Relaxed structures: Nb2WCo4Ag

A uniaxial stress strained Nb2WCo4Ag along [100]. Positive strain is tensile. Indices refer to the conventional cell of the ordered crystal (Pmmm). On the tetragonal axes of the simpler crystal in which Co and Nb aren't told apart, [100] is of the type <100>. The atoms and the rest of the lattice relaxed, so that the only stress is the imposed one.

Nb2WCo4Ag (Pmmm), -3% uniaxial strain along [100], relaxed in r2SCAN (VASP):
{"group": "Pmmm", "cell": {"a": 3.617, "b": 3.868, "c": 7.617}, "sites": [["Ag", "1e", 0, 0.5, 0], ["Co", "1d", 0.5, 0, 0.5], ["Co", "1g", 0, 0.5, 0.5], ["Co", "2t", 0.5, 0.5, 0.2671], ["Nb", "2q", 0, 0, 0.2754], ["W", "1b", 0.5, 0, 0]]}

Nb2WCo4Ag (Pmmm), -3% uniaxial strain along [100], relaxed in PBEsol (VASP):
{"group": "Pmmm", "cell": {"a": 3.609, "b": 3.836, "c": 7.558}, "sites": [["Ag", "1e", 0, 0.5, 0], ["Co", "1d", 0.5, 0, 0.5], ["Co", "1g", 0, 0.5, 0.5], ["Co", "2t", 0.5, 0.5, 0.2664], ["Nb", "2q", 0, 0, 0.2754], ["W", "1b", 0.5, 0, 0]]}

Nb2WCo4Ag (Pmmm), -1.5% uniaxial strain along [100], relaxed in r2SCAN (VASP):
{"group": "Pmmm", "cell": {"a": 3.672, "b": 3.844, "c": 7.566}, "sites": [["Ag", "1e", 0, 0.5, 0], ["Co", "1d", 0.5, 0, 0.5], ["Co", "1g", 0, 0.5, 0.5], ["Co", "2t", 0.5, 0.5, 0.2662], ["Nb", "2q", 0, 0, 0.2757], ["W", "1b", 0.5, 0, 0]]}

Nb2WCo4Ag (Pmmm), -1.5% uniaxial strain along [100], relaxed in PBEsol (VASP):
{"group": "Pmmm", "cell": {"a": 3.665, "b": 3.812, "c": 7.509}, "sites": [["Ag", "1e", 0, 0.5, 0], ["Co", "1d", 0.5, 0, 0.5], ["Co", "1g", 0, 0.5, 0.5], ["Co", "2t", 0.5, 0.5, 0.2656], ["Nb", "2q", 0, 0, 0.2757], ["W", "1b", 0.5, 0, 0]]}

Nb2WCo4Ag (Pmmm), +1.5% uniaxial strain along [100], relaxed in r2SCAN (VASP):
{"group": "Pmmm", "cell": {"a": 3.784, "b": 3.802, "c": 7.472}, "sites": [["Ag", "1e", 0, 0.5, 0], ["Co", "1d", 0.5, 0, 0.5], ["Co", "1g", 0, 0.5, 0.5], ["Co", "2t", 0.5, 0.5, 0.2646], ["Nb", "2q", 0, 0, 0.2762], ["W", "1b", 0.5, 0, 0]]}

Nb2WCo4Ag (Pmmm), +1.5% uniaxial strain along [100], relaxed in PBEsol (VASP):
{"group": "Pmmm", "cell": {"a": 3.772, "b": 3.777, "c": 7.416}, "sites": [["Ag", "1b", 0.5, 0, 0], ["Co", "1d", 0.5, 0, 0.5], ["Co", "1g", 0, 0.5, 0.5], ["Co", "2t", 0.5, 0.5, 0.2642], ["Nb", "2q", 0, 0, 0.2761], ["W", "1e", 0, 0.5, 0]]}

Nb2WCo4Ag (Pmmm), +3% uniaxial strain along [100], relaxed in r2SCAN (VASP):
{"group": "Pmmm", "cell": {"a": 3.785, "b": 3.84, "c": 7.427}, "sites": [["Ag", "1b", 0.5, 0, 0], ["Co", "1d", 0.5, 0, 0.5], ["Co", "1g", 0, 0.5, 0.5], ["Co", "2t", 0.5, 0.5, 0.2638], ["Nb", "2q", 0, 0, 0.2763], ["W", "1e", 0, 0.5, 0]]}

Nb2WCo4Ag (Pmmm), +3% uniaxial strain along [100], relaxed in PBEsol (VASP):
{"group": "Pmmm", "cell": {"a": 3.755, "b": 3.833, "c": 7.373}, "sites": [["Ag", "1b", 0.5, 0, 0], ["Co", "1d", 0.5, 0, 0.5], ["Co", "1g", 0, 0.5, 0.5], ["Co", "2t", 0.5, 0.5, 0.2635], ["Nb", "2q", 0, 0, 0.2763], ["W", "1e", 0, 0.5, 0]]}

Nb2WCo4Ag (Pmmm), +3% uniaxial strain along [100], other dimensions held, relaxed in r2SCAN (VASP):
{"group": "Pmmm", "cell": {"a": 3.822, "b": 3.84, "c": 7.518}, "sites": [["Ag", "1b", 0.5, 0, 0], ["Co", "1d", 0.5, 0, 0.5], ["Co", "1g", 0, 0.5, 0.5], ["Co", "2t", 0.5, 0.5, 0.2639], ["Nb", "2q", 0, 0, 0.2764], ["W", "1e", 0, 0.5, 0]]}

Nb2WCo4Ag (Pmmm), +3% uniaxial strain along [100], other dimensions held, relaxed in PBEsol (VASP):
{"group": "Pmmm", "cell": {"a": 3.791, "b": 3.833, "c": 7.462}, "sites": [["Ag", "1b", 0.5, 0, 0], ["Co", "1d", 0.5, 0, 0.5], ["Co", "1g", 0, 0.5, 0.5], ["Co", "2t", 0.5, 0.5, 0.2635], ["Nb", "2q", 0, 0, 0.2764], ["W", "1e", 0, 0.5, 0]]}
